Relaxed structures: Mg6ZnS7

The amount of Al in Mg6ZnS7 was varied, by putting it in place of one Mg atom (site 2 of 3) in cells of 42 and 14 atoms. In each cell the atoms and the lattice relaxed.

Mg6ZnS7 (R-3m), relaxed in LDA (Quantum ESPRESSO):
{"group": "R-3m", "cell": {"a": 3.611, "c": 61.856}, "sites": [["Mg", "6c", 0, 0, 0.1427], ["Mg", "6c", 0, 0, 0.2865], ["Mg", "6c", 0, 0, 0.4281], ["S", "3b", 0, 0, 0.5], ["S", "6c", 0, 0, 0.0707], ["S", "6c", 0, 0, 0.2146], ["S", "6c", 0, 0, 0.3558], ["Zn", "3a", 0, 0, 0]]}

Mg6ZnS7 (R-3m), relaxed in r2SCAN (VASP):
{"group": "R-3m", "cell": {"a": 3.66, "c": 62.703}, "sites": [["Mg", "6c", 0, 0, 0.1427], ["Mg", "6c", 0, 0, 0.2863], ["Mg", "6c", 0, 0, 0.4282], ["S", "3b", 0, 0, 0.5], ["S", "6c", 0, 0, 0.0709], ["S", "6c", 0, 0, 0.2145], ["S", "6c", 0, 0, 0.3562], ["Zn", "3a", 0, 0, 0]]}

Al substituting for Mg (site 2 of 3) in Mg6ZnS7 (R-3m), 5.56% Al, spin-polarized, relaxed in PBEsol (VASP):
42
Lattice="-5.4724 -3.1577 0.0006 -5.4739 3.1603 0.0012 1.8281 -1.0555 -20.7893" pbc="T T T"
S -5.471 1.053 -19.374
S -3.645 -2.107 -19.325
S -1.821 1.051 -19.325
Mg -7.282 0.007 -17.91
Mg -3.657 0.006 -17.91
Mg 0.003 -0.016 -17.912
S -1.758 -1.091 -16.303
S -5.47 -0.98 -16.303
S -3.71 2.068 -16.303
Mg -3.645 -2.107 -14.888
Al -5.47 1.052 -14.898
Mg -1.821 1.052 -14.888
S 0.004 -0.068 -13.43
S -7.237 0.032 -13.429
S -3.702 0.031 -13.431
Mg -1.817 -1.056 -11.879
Mg -5.471 -1.045 -11.877
Mg -3.654 2.102 -11.877
S -3.647 -2.106 -10.428
S -5.472 1.053 -10.396
S -1.823 1.052 -10.428
Mg -7.296 0.002 -8.889
Mg -3.649 0.001 -8.889
Mg 0.001 -0.001 -8.89
S -5.472 -1.055 -7.418
S -1.826 -1.052 -7.42
S -9.118 -1.05 -7.418
Mg -3.648 -2.105 -5.895
Mg -5.473 1.054 -5.896
Mg -1.824 1.053 -5.895
S -7.297 0.002 -4.42
S -3.649 0.001 -4.421
S 0 -0.001 -4.422
Mg -5.473 -1.052 -2.907
Mg -1.824 -1.053 -2.906
Mg -3.649 2.107 -2.907
S -7.297 -2.1 -1.403
S -3.652 -2.107 -1.403
S -5.468 1.051 -1.401
Zn -5.469 -3.156 -0.013
Zn -7.298 -0.002 -0.012
Zn -3.652 0.003 -0.015

Al substituting for Mg (site 2 of 3) in Mg6ZnS7 (R-3m), 16.7% Al, relaxed in PBEsol (VASP):
14
Lattice="-3.6459 0 0 1.8229 -3.1574 0 1.8229 1.0525 20.7535" pbc="T T T"
S -1.823 -1.052 1.486
Mg 0 -2.105 2.844
S 0 0 4.575
Al -1.823 -1.052 5.897
S 0 -2.105 7.279
Mg 0 0 8.896
S -1.823 -1.052 10.324
Mg 0 -2.105 11.877
S 0 0 13.328
Mg 1.823 -1.052 14.872
S 0 -2.105 16.331
Mg 0 0 17.858
S 1.823 -1.052 19.36
Zn 0 -2.105 20.724

Al substituting for Mg (site 2 of 3) in Mg6ZnS7 (R-3m), 16.7% Al, relaxed in LDA (Quantum ESPRESSO):
14
Lattice="-3.6114 0 0 1.8057 -3.1276 0 1.8057 1.0425 20.5516" pbc="T T T"
S -1.806 -1.043 1.46
Mg 0 -2.085 2.813
S 0 0 4.518
Al -1.806 -1.043 5.838
S 0 -2.085 7.214
Mg 0 0 8.814
S -1.806 -1.043 10.228
Mg 0 -2.085 11.764
S 0 0 13.202
Mg 1.806 -1.043 14.728
S 0 -2.085 16.175
Mg 0 0 17.685
S 1.806 -1.043 19.176
Zn 0 -2.085 20.522

Al substituting for Mg (site 2 of 3) in Mg6ZnS7 (R-3m), 16.7% Al, relaxed in r2SCAN (VASP):
14
Lattice="-3.6589 0 0 1.8294 -3.1687 0 1.8294 1.0562 20.8477" pbc="T T T"
S -1.829 -1.056 1.513
Mg 0 -2.112 2.858
S 0 0 4.606
Al -1.829 -1.056 5.931
S 0 -2.112 7.327
Mg 0 0 8.945
S -1.829 -1.056 10.375
Mg 0 -2.112 11.933
S 0 0 13.385
Mg 1.829 -1.056 14.934
S 0 -2.112 16.393
Mg 0 0 17.927
S 1.829 -1.056 19.423
Zn 0 -2.112 20.809
